Relaxed structures: ScSb3Se4Te2

In ScSb3Se4Te2, a fraction x of the Te atoms was replaced by S. Every composition used one cell of 10 atoms with 2 of these sites, and the atoms and the lattice relaxed.

ScSb3Se4Te2 (Pm), relaxed in vdW-DF-cx (VASP):
{"group": "Pm", "cell": {"a": 7.102, "b": 4.055, "c": 9.92, "beta": 104.1}, "sites": [["Sb", "1a", 0.4051, 0, 0.2169], ["Sb", "1a", 0.6003, 0, 0.7914], ["Sb", "1b", 0.0973, 0.5, 0.7893], ["Sc", "1b", 0.8996, 0.5, 0.2072], ["Se", "1a", 0.2115, 0, 0.6337], ["Se", "1a", 0.7968, 0, 0.3491], ["Se", "1b", 0.2696, 0.5, 0.3615], ["Se", "1b", 0.7134, 0.5, 0.6326], ["Te", "1a", 0.9955, 0, 0.0113], ["Te", "1b", 0.5109, 0.5, 0.0071]]}

ScSb3Se4Te2 (Pm), relaxed in r2SCAN+D3(BJ)-ATM (our DFT code):
{"group": "Pm", "cell": {"a": 7.119, "b": 4.066, "c": 10.136, "beta": 103.79}, "sites": [["Sb", "1a", 0.4061, 0, 0.214], ["Sb", "1a", 0.6041, 0, 0.7998], ["Sb", "1b", 0.0961, 0.5, 0.7894], ["Sc", "1b", 0.8974, 0.5, 0.2019], ["Se", "1a", 0.2137, 0, 0.6437], ["Se", "1a", 0.7904, 0, 0.3401], ["Se", "1b", 0.2696, 0.5, 0.3511], ["Se", "1b", 0.7175, 0.5, 0.6439], ["Te", "1a", 0.9949, 0, 0.0101], ["Te", "1b", 0.5103, 0.5, 0.006]]}

ScSb3Se4Te2 (Pm), relaxed in LDA (CP2K):
{"group": "Pm", "cell": {"a": 7.058, "b": 4.033, "c": 9.727, "beta": 104.25}, "sites": [["Sb", "1a", 0.4049, 0, 0.2187], ["Sb", "1a", 0.5993, 0, 0.7883], ["Sb", "1b", 0.0973, 0.5, 0.7873], ["Sc", "1b", 0.9, 0.5, 0.2094], ["Se", "1a", 0.2107, 0, 0.6294], ["Se", "1a", 0.7987, 0, 0.3519], ["Se", "1b", 0.2694, 0.5, 0.3652], ["Se", "1b", 0.7122, 0.5, 0.6287], ["Te", "1a", 0.9951, 0, 0.0128], ["Te", "1b", 0.5124, 0.5, 0.0083]]}

ScSb3Se4TeS (Pm), relaxed in r2SCAN+D3(BJ) (our DFT code):
{"group": "Pm", "cell": {"a": 7.002, "b": 3.968, "c": 9.997, "beta": 103.62}, "sites": [["S", "1a", 0.9796, 0, 0.0179], ["Sb", "1a", 0.407, 0, 0.2178], ["Sb", "1a", 0.6186, 0, 0.8092], ["Sb", "1b", 0.0917, 0.5, 0.797], ["Sc", "1b", 0.9038, 0.5, 0.1764], ["Se", "1a", 0.2159, 0, 0.6514], ["Se", "1a", 0.7907, 0, 0.3315], ["Se", "1b", 0.2668, 0.5, 0.356], ["Se", "1b", 0.7202, 0.5, 0.6385], ["Te", "1b", 0.5058, 0.5, 0.0043]]}

ScSb3Se4TeS (Pm), relaxed in rVV10 (our DFT code):
{"group": "Pm", "cell": {"a": 7.127, "b": 4.051, "c": 9.952, "beta": 103.79}, "sites": [["S", "1a", 0.9842, 0, 0.0226], ["Sb", "1a", 0.4071, 0, 0.2216], ["Sb", "1a", 0.6108, 0, 0.7982], ["Sb", "1b", 0.0908, 0.5, 0.7981], ["Sc", "1b", 0.9078, 0.5, 0.1802], ["Se", "1a", 0.2115, 0, 0.6444], ["Se", "1a", 0.7963, 0, 0.3371], ["Se", "1b", 0.2656, 0.5, 0.3643], ["Se", "1b", 0.7176, 0.5, 0.6284], ["Te", "1b", 0.5083, 0.5, 0.0051]]}

ScSb3Se4TeS (Pm), relaxed in vdW-DF-cx (VASP):
{"group": "Pm", "cell": {"a": 6.951, "b": 3.965, "c": 9.812, "beta": 103.47}, "sites": [["S", "1a", 0.9901, 0, 0.0202], ["Sb", "1a", 0.401, 0, 0.2175], ["Sb", "1a", 0.611, 0, 0.7962], ["Sb", "1b", 0.092, 0.5, 0.8047], ["Sc", "1b", 0.9083, 0.5, 0.1816], ["Se", "1a", 0.2127, 0, 0.6463], ["Se", "1a", 0.795, 0, 0.3364], ["Se", "1b", 0.2651, 0.5, 0.3663], ["Se", "1b", 0.7165, 0.5, 0.6258], ["Te", "1b", 0.5083, 0.5, 0.005]]}

ScSb3Se4TeS (Pm), relaxed in r2SCAN+D3(BJ)-ATM (our DFT code):
{"group": "Pm", "cell": {"a": 7.02, "b": 3.972, "c": 10.053, "beta": 103.62}, "sites": [["S", "1a", 0.9778, 0, 0.0177], ["Sb", "1a", 0.4073, 0, 0.2173], ["Sb", "1a", 0.6208, 0, 0.8117], ["Sb", "1b", 0.0922, 0.5, 0.7963], ["Sc", "1b", 0.9027, 0.5, 0.1754], ["Se", "1a", 0.2165, 0, 0.6524], ["Se", "1a", 0.7898, 0, 0.3301], ["Se", "1b", 0.2661, 0.5, 0.3539], ["Se", "1b", 0.7212, 0.5, 0.641], ["Te", "1b", 0.5055, 0.5, 0.0043]]}

ScSb3Se4TeS (Pm), relaxed in HSE06+D3(BJ) (our DFT code):
{"group": "Pm", "cell": {"a": 6.867, "b": 3.915, "c": 9.691, "beta": 103.61}, "sites": [["S", "1a", 0.987, 0, 0.0186], ["Sb", "1a", 0.4049, 0, 0.2205], ["Sb", "1a", 0.6131, 0, 0.8005], ["Sb", "1b", 0.0893, 0.5, 0.7983], ["Sc", "1b", 0.9071, 0.5, 0.1797], ["Se", "1a", 0.2127, 0, 0.6453], ["Se", "1a", 0.794, 0, 0.3387], ["Se", "1b", 0.2694, 0.5, 0.3664], ["Se", "1b", 0.7163, 0.5, 0.6278], ["Te", "1b", 0.5061, 0.5, 0.0042]]}

ScSb3Se4TeS (Pm), relaxed in LDA (CP2K):
{"group": "Pm", "cell": {"a": 6.906, "b": 3.94, "c": 9.618, "beta": 103.56}, "sites": [["S", "1a", 0.9895, 0, 0.0233], ["Sb", "1a", 0.4008, 0, 0.219], ["Sb", "1a", 0.61, 0, 0.7932], ["Sb", "1b", 0.093, 0.5, 0.8025], ["Sc", "1b", 0.9088, 0.5, 0.1835], ["Se", "1a", 0.2122, 0, 0.6415], ["Se", "1a", 0.7955, 0, 0.3396], ["Se", "1b", 0.2647, 0.5, 0.3694], ["Se", "1b", 0.7159, 0.5, 0.6223], ["Te", "1b", 0.5095, 0.5, 0.0058]]}

ScSb3Se4S2 (Pm), relaxed in r2SCAN+D3(BJ) (our DFT code):
{"group": "Pm", "cell": {"a": 7.01, "b": 3.896, "c": 9.791, "beta": 104.47}, "sites": [["S", "1a", 0.9687, 0, 0.0166], ["S", "1b", 0.5337, 0.5, 0.0076], ["Sb", "1a", 0.4056, 0, 0.197], ["Sb", "1a", 0.6266, 0, 0.833], ["Sb", "1b", 0.1024, 0.5, 0.7977], ["Sc", "1b", 0.8788, 0.5, 0.1722], ["Se", "1a", 0.2091, 0, 0.6446], ["Se", "1a", 0.7774, 0, 0.3355], ["Se", "1b", 0.2683, 0.5, 0.3394], ["Se", "1b", 0.7294, 0.5, 0.6563]]}

ScSb3Se4S2 (Pm), relaxed in rVV10 (our DFT code):
{"group": "Pm", "cell": {"a": 7.076, "b": 3.979, "c": 9.76, "beta": 104.55}, "sites": [["S", "1a", 0.974, 0, 0.018], ["S", "1b", 0.5314, 0.5, 0.0084], ["Sb", "1a", 0.407, 0, 0.2034], ["Sb", "1a", 0.6194, 0, 0.8245], ["Sb", "1b", 0.1003, 0.5, 0.7983], ["Sc", "1b", 0.8803, 0.5, 0.1725], ["Se", "1a", 0.2102, 0, 0.64], ["Se", "1a", 0.7876, 0, 0.3407], ["Se", "1b", 0.2671, 0.5, 0.3488], ["Se", "1b", 0.7228, 0.5, 0.6454]]}

ScSb3Se4S2 (Pm), relaxed in vdW-DF-cx (VASP):
{"group": "Pm", "cell": {"a": 6.906, "b": 3.901, "c": 9.605, "beta": 104.42}, "sites": [["S", "1a", 0.9793, 0, 0.0159], ["S", "1b", 0.5275, 0.5, 0.008], ["Sb", "1a", 0.405, 0, 0.1985], ["Sb", "1a", 0.6148, 0, 0.8223], ["Sb", "1b", 0.1009, 0.5, 0.8053], ["Sc", "1b", 0.8838, 0.5, 0.1742], ["Se", "1a", 0.2107, 0, 0.6413], ["Se", "1a", 0.7894, 0, 0.3412], ["Se", "1b", 0.2683, 0.5, 0.3493], ["Se", "1b", 0.7204, 0.5, 0.644]]}

ScSb3Se4S2 (Pm), relaxed in r2SCAN+D3(BJ)-ATM (our DFT code):
{"group": "Pm", "cell": {"a": 7.027, "b": 3.9, "c": 9.845, "beta": 104.39}, "sites": [["S", "1a", 0.9678, 0, 0.0167], ["S", "1b", 0.5343, 0.5, 0.0076], ["Sb", "1a", 0.4054, 0, 0.1963], ["Sb", "1a", 0.628, 0, 0.8345], ["Sb", "1b", 0.103, 0.5, 0.7979], ["Sc", "1b", 0.8778, 0.5, 0.1714], ["Se", "1a", 0.2092, 0, 0.6458], ["Se", "1a", 0.7761, 0, 0.3339], ["Se", "1b", 0.2675, 0.5, 0.3374], ["Se", "1b", 0.7309, 0.5, 0.6585]]}

ScSb3Se4S2 (Pm), relaxed in HSE06+D3(BJ) (our DFT code):
{"group": "Pm", "cell": {"a": 6.899, "b": 3.85, "c": 9.471, "beta": 104.8}, "sites": [["S", "1a", 0.9726, 0, 0.0161], ["S", "1b", 0.5308, 0.5, 0.0074], ["Sb", "1a", 0.4053, 0, 0.1991], ["Sb", "1a", 0.6225, 0, 0.8268], ["Sb", "1b", 0.1018, 0.5, 0.7977], ["Sc", "1b", 0.8816, 0.5, 0.1755], ["Se", "1a", 0.2072, 0, 0.6379], ["Se", "1a", 0.7816, 0, 0.3436], ["Se", "1b", 0.2715, 0.5, 0.3488], ["Se", "1b", 0.7251, 0.5, 0.6472]]}

ScSb3Se4S2 (Pm), relaxed in LDA (CP2K):
{"group": "Pm", "cell": {"a": 6.846, "b": 3.874, "c": 9.416, "beta": 104.51}, "sites": [["S", "1a", 0.9793, 0, 0.0176], ["S", "1b", 0.5281, 0.5, 0.0089], ["Sb", "1a", 0.4059, 0, 0.2007], ["Sb", "1a", 0.6135, 0, 0.8194], ["Sb", "1b", 0.1009, 0.5, 0.804], ["Sc", "1b", 0.8838, 0.5, 0.1749], ["Se", "1a", 0.2107, 0, 0.6379], ["Se", "1a", 0.7914, 0, 0.3439], ["Se", "1b", 0.2677, 0.5, 0.3523], ["Se", "1b", 0.7188, 0.5, 0.6403]]}
